Relaxed structures: Fe2CoNi

The amount of Li in Fe2CoNi was varied, by putting it in place of one Ni atom in cells of 32 and 16 atoms. In each cell the atoms and the lattice relaxed.

Fe2CoNi (P4/mmm), spin-polarized, relaxed in MS2 (VASP):
{"group": "P4/mmm", "cell": {"a": 2.86, "c": 5.46}, "sites": [["Co", "1c", 0.5, 0.5, 0], ["Fe", "2g", 0, 0, 0.2504], ["Ni", "1d", 0.5, 0.5, 0.5]]}

Li substituting for Ni in Fe2CoNi (P4/mmm), 12.5% Li, spin-polarized, relaxed in LDA (VASP):
{"group": "I4/mmm", "cell": {"a": 8.047, "c": 10.449}, "sites": [["Co", "4d", 0, 0.5, 0.25], ["Co", "4e", 0, 0, 0.2516], ["Co", "8f", 0.25, 0.25, 0.25], ["Fe", "16n", 0, 0.2489, 0.3779], ["Fe", "16n", 0, 0.2514, 0.1285], ["Li", "2a", 0, 0, 0], ["Ni", "2b", 0, 0, 0.5], ["Ni", "4c", 0, 0.5, 0], ["Ni", "8h", 0.2429, 0.2429, 0]]}

Li substituting for Ni in Fe2CoNi (P4/mmm), 25% Li, spin-polarized, relaxed in LDA (VASP):
{"group": "I4/mmm", "cell": {"a": 5.645, "c": 10.593}, "sites": [["Co", "4d", 0, 0.5, 0.25], ["Co", "4e", 0, 0, 0.2488], ["Fe", "16m", 0.25, 0.25, 0.1263], ["Li", "2b", 0, 0, 0.5], ["Ni", "2a", 0, 0, 0], ["Ni", "4c", 0, 0.5, 0]]}

Li substituting for Ni in Fe2CoNi (P4/mmm), 25% Li, spin-polarized, relaxed in MS2 (VASP):
{"group": "I4/mmm", "cell": {"a": 5.787, "c": 10.724}, "sites": [["Co", "4d", 0, 0.5, 0.25], ["Co", "4e", 0, 0, 0.2496], ["Fe", "16m", 0.2499, 0.2499, 0.3728], ["Li", "2b", 0, 0, 0.5], ["Ni", "2a", 0, 0, 0], ["Ni", "4c", 0, 0.5, 0]]}
